Relaxed structures: MgTi

In MgTi, one Mg atom in 18 was replaced by Mn, Zn or Sn. All runs used one cell of 36 atoms, in which the atoms and the lattice relaxed.

Mn substituting for Mg in MgTi (P4/nmm), 1 in 18, spin-polarized, relaxed in r2SCAN:
{"group": "P4mm", "cell": {"a": 8.628, "c": 9.33}, "sites": [["Mg", "1a", 0, 0, 0.8653], ["Mg", "4d", 0.1664, 0.1664, 0.1337], ["Mg", "4d", 0.3349, 0.3349, 0.8697], ["Mg", "4e", 0, 0.3333, 0.8653], ["Mg", "4f", 0.1713, 0.5, 0.1338], ["Mn", "1b", 0.5, 0.5, 0.1462], ["Ti", "1a", 0, 0, 0.3964], ["Ti", "1b", 0.5, 0.5, 0.6048], ["Ti", "4d", 0.167, 0.167, 0.6042], ["Ti", "4d", 0.3367, 0.3367, 0.3912], ["Ti", "4e", 0, 0.3335, 0.396], ["Ti", "4f", 0.1665, 0.5, 0.6028]]}

Mn substituting for Mg in MgTi (P4/nmm), 1 in 18, spin-polarized, relaxed in PBEsol:
{"group": "P4mm", "cell": {"a": 8.566, "c": 9.229}, "sites": [["Mg", "1a", 0, 0, 0.8637], ["Mg", "4d", 0.1664, 0.1664, 0.1343], ["Mg", "4d", 0.3355, 0.3355, 0.8698], ["Mg", "4e", 0, 0.3334, 0.8639], ["Mg", "4f", 0.1745, 0.5, 0.1349], ["Mn", "1b", 0.5, 0.5, 0.1575], ["Ti", "1a", 0, 0, 0.3963], ["Ti", "1b", 0.5, 0.5, 0.6034], ["Ti", "4d", 0.1673, 0.1673, 0.6029], ["Ti", "4d", 0.3366, 0.3366, 0.3912], ["Ti", "4e", 0, 0.3334, 0.3957], ["Ti", "4f", 0.1668, 0.5, 0.602]]}

Zn substituting for Mg in MgTi (P4/nmm), 1 in 18, relaxed in r2SCAN:
{"group": "P4mm", "cell": {"a": 8.612, "c": 9.324}, "sites": [["Mg", "1a", 0, 0, 0.8646], ["Mg", "4d", 0.1657, 0.1657, 0.1334], ["Mg", "4d", 0.3343, 0.3343, 0.8685], ["Mg", "4e", 0, 0.3337, 0.8665], ["Mg", "4f", 0.1756, 0.5, 0.1333], ["Ti", "1a", 0, 0, 0.3959], ["Ti", "1b", 0.5, 0.5, 0.6032], ["Ti", "4d", 0.1673, 0.1673, 0.6033], ["Ti", "4d", 0.3341, 0.3341, 0.3931], ["Ti", "4e", 0, 0.3334, 0.395], ["Ti", "4f", 0.1674, 0.5, 0.6036], ["Zn", "1b", 0.5, 0.5, 0.1493]]}

Zn substituting for Mg in MgTi (P4/nmm), 1 in 18, relaxed in PBEsol:
{"group": "P4mm", "cell": {"a": 8.548, "c": 9.261}, "sites": [["Mg", "1a", 0, 0, 0.8633], ["Mg", "4d", 0.1658, 0.1658, 0.1345], ["Mg", "4d", 0.3343, 0.3343, 0.8675], ["Mg", "4e", 0, 0.3337, 0.8652], ["Mg", "4f", 0.1756, 0.5, 0.1343], ["Ti", "1a", 0, 0, 0.3958], ["Ti", "1b", 0.5, 0.5, 0.6035], ["Ti", "4d", 0.1673, 0.1673, 0.6031], ["Ti", "4d", 0.3342, 0.3342, 0.3933], ["Ti", "4e", 0, 0.3334, 0.395], ["Ti", "4f", 0.1674, 0.5, 0.6035], ["Zn", "1b", 0.5, 0.5, 0.152]]}

Sn substituting for Mg in MgTi (P4/nmm), 1 in 18, relaxed in r2SCAN:
{"group": "P4mm", "cell": {"a": 8.675, "c": 9.282}, "sites": [["Mg", "1a", 0, 0, 0.8648], ["Mg", "4d", 0.165, 0.165, 0.1339], ["Mg", "4d", 0.3329, 0.3329, 0.8658], ["Mg", "4e", 0, 0.3336, 0.8669], ["Mg", "4f", 0.1663, 0.5, 0.1346], ["Sn", "1b", 0.5, 0.5, 0.1415], ["Ti", "1a", 0, 0, 0.3984], ["Ti", "1b", 0.5, 0.5, 0.6016], ["Ti", "4d", 0.1676, 0.1676, 0.6045], ["Ti", "4d", 0.3316, 0.3316, 0.3924], ["Ti", "4e", 0, 0.3327, 0.3961], ["Ti", "4f", 0.1688, 0.5, 0.6043]]}

Sn substituting for Mg in MgTi (P4/nmm), 1 in 18, relaxed in PBEsol:
{"group": "P4mm", "cell": {"a": 8.612, "c": 9.22}, "sites": [["Mg", "1a", 0, 0, 0.8635], ["Mg", "4d", 0.1653, 0.1653, 0.1351], ["Mg", "4d", 0.3328, 0.3328, 0.8644], ["Mg", "4e", 0, 0.3336, 0.8656], ["Mg", "4f", 0.1662, 0.5, 0.1357], ["Sn", "1b", 0.5, 0.5, 0.1436], ["Ti", "1a", 0, 0, 0.3987], ["Ti", "1b", 0.5, 0.5, 0.6012], ["Ti", "4d", 0.1677, 0.1677, 0.6045], ["Ti", "4d", 0.3314, 0.3314, 0.3924], ["Ti", "4e", 0, 0.3326, 0.3965], ["Ti", "4f", 0.1691, 0.5, 0.6041]]}
